Relaxed structures: Sc4PAsBi2

In Sc4PAsBi2, every Sc atom was replaced by Ti, Y or Lu. Each began in the structure of Sc4PAsBi2, and the atoms and the lattice relaxed within its symmetry.

Sc4PAsBi2 (P2/m), relaxed in BEEF-vdW (VASP):
{"group": "P2/m", "cell": {"a": 6.892, "b": 3.973, "c": 7.234, "beta": 108.49}, "sites": [["As", "1f", 0, 0.5, 0.5], ["Bi", "1a", 0, 0, 0], ["Bi", "1e", 0.5, 0.5, 0], ["P", "1g", 0.5, 0, 0.5], ["Sc", "2m", 0.2438, 0, 0.7141], ["Sc", "2n", 0.2686, 0.5, 0.289]]}

Sc4PAsBi2 (P2/m), relaxed in rev-vdW-DF2 (CP2K):
{"group": "P2/m", "cell": {"a": 6.868, "b": 3.962, "c": 7.172, "beta": 108.61}, "sites": [["As", "1f", 0, 0.5, 0.5], ["Bi", "1a", 0, 0, 0], ["Bi", "1e", 0.5, 0.5, 0], ["P", "1g", 0.5, 0, 0.5], ["Sc", "2m", 0.244, 0, 0.7156], ["Sc", "2n", 0.2674, 0.5, 0.2876]]}

Ti4PAsBi2 (P2/m), relaxed in PBEsol (our DFT code):
{"group": "P2/m", "cell": {"a": 6.419, "b": 3.661, "c": 6.832, "beta": 108.1}, "sites": [["As", "1f", 0, 0.5, 0.5], ["Bi", "1a", 0, 0, 0], ["Bi", "1e", 0.5, 0.5, 0], ["P", "1g", 0.5, 0, 0.5], ["Ti", "2m", 0.2483, 0, 0.692], ["Ti", "2n", 0.2846, 0.5, 0.3119]]}

Ti4PAsBi2 (P2/m), relaxed in BEEF-vdW (VASP):
{"group": "P2/m", "cell": {"a": 6.54, "b": 3.715, "c": 6.957, "beta": 108.1}, "sites": [["As", "1f", 0, 0.5, 0.5], ["Bi", "1a", 0, 0, 0], ["Bi", "1e", 0.5, 0.5, 0], ["P", "1g", 0.5, 0, 0.5], ["Ti", "2m", 0.2491, 0, 0.6883], ["Ti", "2n", 0.287, 0.5, 0.3161]]}

Ti4PAsBi2 (P2/m), relaxed in r2SCAN+SOC (our DFT code):
{"group": "P2/m", "cell": {"a": 6.508, "b": 3.715, "c": 6.844, "beta": 108.37}, "sites": [["As", "1f", 0, 0.5, 0.5], ["Bi", "1a", 0, 0, 0], ["Bi", "1e", 0.5, 0.5, 0], ["P", "1g", 0.5, 0, 0.5], ["Ti", "2m", 0.249, 0, 0.6919], ["Ti", "2n", 0.2842, 0.5, 0.312]]}

Ti4PAsBi2 (P2/m), relaxed in HSE06 (our DFT code):
{"group": "P2/m", "cell": {"a": 6.48, "b": 3.681, "c": 6.803, "beta": 108.36}, "sites": [["As", "1f", 0, 0.5, 0.5], ["Bi", "1a", 0, 0, 0], ["Bi", "1e", 0.5, 0.5, 0], ["P", "1g", 0.5, 0, 0.5], ["Ti", "2m", 0.2517, 0, 0.6912], ["Ti", "2n", 0.2847, 0.5, 0.3124]]}

Ti4PAsBi2 (P2/m), relaxed in rev-vdW-DF2 (CP2K):
{"group": "P2/m", "cell": {"a": 6.533, "b": 3.721, "c": 6.92, "beta": 108.2}, "sites": [["As", "1f", 0, 0.5, 0.5], ["Bi", "1a", 0, 0, 0], ["Bi", "1e", 0.5, 0.5, 0], ["P", "1g", 0.5, 0, 0.5], ["Ti", "2m", 0.2484, 0, 0.6895], ["Ti", "2n", 0.2857, 0.5, 0.3146]]}

Y4PAsBi2 (P2/m), relaxed in PBEsol (our DFT code):
{"group": "P2/m", "cell": {"a": 7.209, "b": 4.159, "c": 7.419, "beta": 108.88}, "sites": [["As", "1f", 0, 0.5, 0.5], ["Bi", "1a", 0, 0, 0], ["Bi", "1e", 0.5, 0.5, 0], ["P", "1g", 0.5, 0, 0.5], ["Y", "2m", 0.2446, 0, 0.7231], ["Y", "2n", 0.2634, 0.5, 0.2792]]}

Y4PAsBi2 (P2/m), relaxed in BEEF-vdW (VASP):
{"group": "P2/m", "cell": {"a": 7.327, "b": 4.228, "c": 7.543, "beta": 108.88}, "sites": [["As", "1f", 0, 0.5, 0.5], ["Bi", "1a", 0, 0, 0], ["Bi", "1e", 0.5, 0.5, 0], ["P", "1g", 0.5, 0, 0.5], ["Y", "2m", 0.2448, 0, 0.7221], ["Y", "2n", 0.2642, 0.5, 0.2803]]}

Y4PAsBi2 (P2/m), relaxed in r2SCAN+SOC (our DFT code):
{"group": "P2/m", "cell": {"a": 7.318, "b": 4.224, "c": 7.47, "beta": 109.07}, "sites": [["As", "1f", 0, 0.5, 0.5], ["Bi", "1a", 0, 0, 0], ["Bi", "1e", 0.5, 0.5, 0], ["P", "1g", 0.5, 0, 0.5], ["Y", "2m", 0.2449, 0, 0.7248], ["Y", "2n", 0.2623, 0.5, 0.2772]]}

Y4PAsBi2 (P2/m), relaxed in HSE06 (our DFT code):
{"group": "P2/m", "cell": {"a": 7.32, "b": 4.219, "c": 7.452, "beta": 109.07}, "sites": [["As", "1f", 0, 0.5, 0.5], ["Bi", "1a", 0, 0, 0], ["Bi", "1e", 0.5, 0.5, 0], ["P", "1g", 0.5, 0, 0.5], ["Y", "2m", 0.2452, 0, 0.7258], ["Y", "2n", 0.262, 0.5, 0.2761]]}

Y4PAsBi2 (P2/m), relaxed in rev-vdW-DF2 (CP2K):
{"group": "P2/m", "cell": {"a": 7.296, "b": 4.212, "c": 7.49, "beta": 108.94}, "sites": [["As", "1f", 0, 0.5, 0.5], ["Bi", "1a", 0, 0, 0], ["Bi", "1e", 0.5, 0.5, 0], ["P", "1g", 0.5, 0, 0.5], ["Y", "2m", 0.2449, 0, 0.723], ["Y", "2n", 0.2636, 0.5, 0.2794]]}

Lu4PAsBi2 (P2/m), relaxed in PBEsol (our DFT code):
{"group": "P2/m", "cell": {"a": 7.043, "b": 4.063, "c": 7.275, "beta": 108.8}, "sites": [["As", "1f", 0, 0.5, 0.5], ["Bi", "1a", 0, 0, 0], ["Bi", "1e", 0.5, 0.5, 0], ["Lu", "2m", 0.2444, 0, 0.7207], ["Lu", "2n", 0.2647, 0.5, 0.2817], ["P", "1g", 0.5, 0, 0.5]]}

Lu4PAsBi2 (P2/m), relaxed in BEEF-vdW (VASP):
{"group": "P2/m", "cell": {"a": 7.198, "b": 4.155, "c": 7.416, "beta": 108.88}, "sites": [["As", "1f", 0, 0.5, 0.5], ["Bi", "1a", 0, 0, 0], ["Bi", "1e", 0.5, 0.5, 0], ["Lu", "2m", 0.2451, 0, 0.7204], ["Lu", "2n", 0.2647, 0.5, 0.2817], ["P", "1g", 0.5, 0, 0.5]]}

Lu4PAsBi2 (P2/m), relaxed in r2SCAN+SOC (our DFT code):
{"group": "P2/m", "cell": {"a": 7.133, "b": 4.118, "c": 7.298, "beta": 109.03}, "sites": [["As", "1f", 0, 0.5, 0.5], ["Bi", "1a", 0, 0, 0], ["Bi", "1e", 0.5, 0.5, 0], ["Lu", "2m", 0.2447, 0, 0.7228], ["Lu", "2n", 0.2635, 0.5, 0.2793], ["P", "1g", 0.5, 0, 0.5]]}

Lu4PAsBi2 (P2/m), relaxed in HSE06 (our DFT code):
{"group": "P2/m", "cell": {"a": 7.191, "b": 4.146, "c": 7.328, "beta": 109.05}, "sites": [["As", "1f", 0, 0.5, 0.5], ["Bi", "1a", 0, 0, 0], ["Bi", "1e", 0.5, 0.5, 0], ["Lu", "2m", 0.2451, 0, 0.7246], ["Lu", "2n", 0.2626, 0.5, 0.2773], ["P", "1g", 0.5, 0, 0.5]]}

Y4PAsBi2 (P2/m), held on the lattice of Sc4PAsBi2, relaxed in r2SCAN (our DFT code):
{"group": "P2/m", "cell": {"a": 6.891, "b": 3.976, "c": 7.122, "beta": 108.8}, "sites": [["As", "1f", 0, 0.5, 0.5], ["Bi", "1a", 0, 0, 0], ["Bi", "1e", 0.5, 0.5, 0], ["P", "1g", 0.5, 0, 0.5], ["Y", "2m", 0.2448, 0, 0.7246], ["Y", "2n", 0.2625, 0.5, 0.2775]]}

Y4PAsBi2 (P2/m), held on the lattice of Sc4PAsBi2, relaxed in PBEsol (our DFT code):
{"group": "P2/m", "cell": {"a": 6.755, "b": 3.896, "c": 7.132, "beta": 108.39}, "sites": [["As", "1f", 0, 0.5, 0.5], ["Bi", "1a", 0, 0, 0], ["Bi", "1e", 0.5, 0.5, 0], ["P", "1g", 0.5, 0, 0.5], ["Y", "2m", 0.2446, 0, 0.7228], ["Y", "2n", 0.2635, 0.5, 0.2797]]}

Y4PAsBi2 (P2/m), held on the lattice of Sc4PAsBi2, relaxed in BEEF-vdW (VASP):
{"group": "P2/m", "cell": {"a": 6.888, "b": 3.971, "c": 7.241, "beta": 108.46}, "sites": [["As", "1f", 0, 0.5, 0.5], ["Bi", "1a", 0, 0, 0], ["Bi", "1e", 0.5, 0.5, 0], ["P", "1g", 0.5, 0, 0.5], ["Y", "2m", 0.2447, 0, 0.7219], ["Y", "2n", 0.2644, 0.5, 0.2809]]}

Y4PAsBi2 (P2/m), held on the lattice of Sc4PAsBi2, relaxed in r2SCAN+SOC (our DFT code):
{"group": "P2/m", "cell": {"a": 6.889, "b": 3.975, "c": 7.105, "beta": 108.85}, "sites": [["As", "1f", 0, 0.5, 0.5], ["Bi", "1a", 0, 0, 0], ["Bi", "1e", 0.5, 0.5, 0], ["P", "1g", 0.5, 0, 0.5], ["Y", "2m", 0.2448, 0, 0.7244], ["Y", "2n", 0.2627, 0.5, 0.2778]]}

Y4PAsBi2 (P2/m), held on the lattice of Sc4PAsBi2, relaxed in HSE06 (our DFT code):
{"group": "P2/m", "cell": {"a": 6.881, "b": 3.976, "c": 7.09, "beta": 108.9}, "sites": [["As", "1f", 0, 0.5, 0.5], ["Bi", "1a", 0, 0, 0], ["Bi", "1e", 0.5, 0.5, 0], ["P", "1g", 0.5, 0, 0.5], ["Y", "2m", 0.245, 0, 0.7249], ["Y", "2n", 0.2624, 0.5, 0.2772]]}

Y4PAsBi2 (P2/m), held on the lattice of Sc4PAsBi2, relaxed in rev-vdW-DF2 (CP2K):
{"group": "P2/m", "cell": {"a": 6.866, "b": 3.962, "c": 7.175, "beta": 108.6}, "sites": [["As", "1f", 0, 0.5, 0.5], ["Bi", "1a", 0, 0, 0], ["Bi", "1e", 0.5, 0.5, 0], ["P", "1g", 0.5, 0, 0.5], ["Y", "2m", 0.2447, 0, 0.7228], ["Y", "2n", 0.2637, 0.5, 0.2798]]}
